Relaxed structures: SrAlGe

In SrAlGe, every Al atom was replaced by Mg, Cd or Sn. Each began in the structure of SrAlGe, and the atoms and the lattice relaxed within its symmetry.

SrAlGe (P-6m2), relaxed in PBEsol (our DFT code):
{"group": "P-6m2", "cell": {"a": 4.289, "c": 4.649}, "sites": [["Al", "1f", "2/3", "1/3", 0.5], ["Ge", "1d", "1/3", "2/3", 0.5], ["Sr", "1a", 0, 0, 0]]}

SrAlGe (P-6m2), relaxed in PBE (GPAW):
{"group": "P-6m2", "cell": {"a": 4.341, "c": 4.769}, "sites": [["Al", "1f", "2/3", "1/3", 0.5], ["Ge", "1d", "1/3", "2/3", 0.5], ["Sr", "1a", 0, 0, 0]]}

SrMgGe (P-6m2), relaxed in PBE (GPAW):
{"group": "P-6m2", "cell": {"a": 4.611, "c": 4.69}, "sites": [["Ge", "1d", "1/3", "2/3", 0.5], ["Mg", "1f", "2/3", "1/3", 0.5], ["Sr", "1a", 0, 0, 0]]}

SrCdGe (P-6m2), relaxed in PBE (GPAW):
{"group": "P-6m2", "cell": {"a": 4.59, "c": 4.692}, "sites": [["Cd", "1f", "2/3", "1/3", 0.5], ["Ge", "1d", "1/3", "2/3", 0.5], ["Sr", "1a", 0, 0, 0]]}

SrSnGe (P-6m2), unstable to distortion according to a learned potential, relaxed in PBE (GPAW):
{"group": "P-6m2", "cell": {"a": 4.792, "c": 4.576}, "sites": [["Ge", "1d", "1/3", "2/3", 0.5], ["Sn", "1f", "2/3", "1/3", 0.5], ["Sr", "1a", 0, 0, 0]]}

SrSnGe (P-6m2), held on the lattice of SrAlGe, relaxed in PBEsol (our DFT code):
{"group": "P-6m2", "cell": {"a": 4.289, "c": 4.649}, "sites": [["Ge", "1d", "1/3", "2/3", 0.5], ["Sn", "1f", "2/3", "1/3", 0.5], ["Sr", "1a", 0, 0, 0]]}

SrSnGe (P-6m2), held on the lattice of SrAlGe, relaxed in PBE (GPAW):
{"group": "P-6m2", "cell": {"a": 4.341, "c": 4.769}, "sites": [["Ge", "1d", "1/3", "2/3", 0.5], ["Sn", "1f", "2/3", "1/3", 0.5], ["Sr", "1a", 0, 0, 0]]}
